Relaxed structures: ZnIn8

Films of ZnIn8 were cut with (100), (110) or (101) faces. Each has the bulk's composition, and bare surfaces. Indices refer to the conventional cell of the ordered crystal (I4/mmm). On the cubic axes of the simpler crystal in which Zn and In aren't told apart, (100) is of the type {110}, (110) is of the type {100} and (101) is of the type {311}. The in-plane lattice was held at the bulk's, and all atoms relaxed.

The (100) surface of ZnIn8 (I4/mmm), 9.9 Å film, relaxed in PBEsol (GPAW):
18
Lattice="9.8408 0 0 0 4.4709 0 0 0 21.3479" pbc="T T F"
In 0 0 6.523
In 3.456 0 7.019
In 6.385 0 7.019
In 1.703 2.235 8.031
In 8.138 2.235 8.031
Zn 4.92 2.235 8.569
In 0 0 9.709
In 3.354 0 10.08
In 6.487 0 10.08
In 1.567 2.235 11.268
In 8.274 2.235 11.268
In 4.92 2.235 11.639
Zn 0 0 12.779
In 3.217 0 13.317
In 6.624 0 13.317
In 1.465 2.235 14.329
In 8.376 2.235 14.329
In 4.92 2.235 14.825

The (110) surface of ZnIn8 (I4/mmm), 14.0 Å film, relaxed in PBEsol (GPAW):
18
Lattice="4.4709 0 0 -2.2355 6.9585 0 0 0 24.5725" pbc="T T F"
In 2.235 2.29 6.542
In 0 4.669 6.542
In 0 0 6.606
Zn 2.235 0 8.786
In 0 2.252 8.833
In 2.235 4.706 8.833
In 0 0 11.032
In 2.235 2.282 11.083
In 0 4.677 11.083
In 2.235 0 13.54
In 0 2.282 13.489
In 2.235 4.677 13.489
In 2.235 2.252 15.74
In 0 4.706 15.74
Zn 0 0 15.786
In 2.235 0 17.967
In 0 2.29 18.031
In 2.235 4.669 18.031

The (101) surface of ZnIn8 (I4/mmm), 8.2 Å film, relaxed in PBEsol (GPAW):
18
Lattice="7.3087 -0.0005 0 -0.6833 7.2767 0 0 0 19.8594" pbc="T T F"
In 3.837 3.161 6.984
In 1.303 0.903 7.145
In 5.848 5.895 7.145
In 0.678 3.836 7.315
In 2.869 6.243 7.315
Zn 5.805 1.369 7.794
In 3.094 1.586 9.659
In 5.335 4.048 9.659
In 0.185 6.486 9.878
In 2.343 4.521 9.981
In 0.118 2.144 10.201
In 4.501 6.959 10.201
Zn 4.716 2.361 12.065
In -0.341 4.764 12.545
In 1.85 7.171 12.545
In 1.908 2.828 12.715
In 3.989 5.112 12.715
In 6.683 0.569 12.876
